Crystal record: Hf3ZrNb2C3N3 (Pm)

Hf3ZrNb2C3N3 was modelled from Hf4Nb2C3N3 (Pm; itself made from HfN by substitution) by replacing 25% of the Hf by Zr in an ordered pattern.

The geometry is from PBEsol (VASP, 520 eV cutoff) under symmetry constraints. Values from the machine-learned potential PET-OMat-S follow a separate relaxation.

Computing times, on virtual CPUs of a shared server
Method | k-points | One run
PBEsol (VASP) | 6×10×4 | 3.6 min on 4 CPUs
PET-OMat-S | n/a | under 1 s on 1 CPU
One run is the wall time to compute the 12-atom cell from scratch, at fixed geometry with those k-points, plus any analysis of its bands, orbitals and charges, which differs between methods.

The density of states is a broadened average over interpolated bands, and can be 20% or more from the value at the Fermi level itself. The formation energy's elemental references include diamond-cubic C.

Property | Method and value
Formation energy (eV/atom) | PBEsol gives −1.388, PET-OMat-S gives −1.278
Volume per atom (Å³) | PBEsol gives 11.50, PET-OMat-S gives 11.88
Bulk modulus (GPa) | PET-OMat-S gives 247
Density of states within 0.4 eV of E_F (states/eV per atom) | PBEsol gives 0.26

It has no band gap in PBEsol, and the states at the Fermi level are mainly Nb d and Hf d.

At 0 K, PET-OMat-S finds no imaginary vibration in a supercell of 24 atoms.

Monoclinic, Pm (No. 6), with a = 5.551 Å, b = 3.196 Å, c = 7.780 Å, β = 90.0°
C 1a (0.335, 0, 0.830), 1b (0.832, 1/2, 0.826), 1b (0.500, 1/2, 0.501)
N 1a (0.000, 0, 0.496), 1b (0.167, 1/2, 0.173), 1a (0.666, 0, 0.171)
Nb 1a (0.658, 0, 0.667), 1b (0.175, 1/2, 0.669)
Zr 1a (0.001, 0, 0.991)
Hf 1b (0.499, 1/2, 0.993), 1b (0.831, 1/2, 0.342), 1a (0.335, 0, 0.340)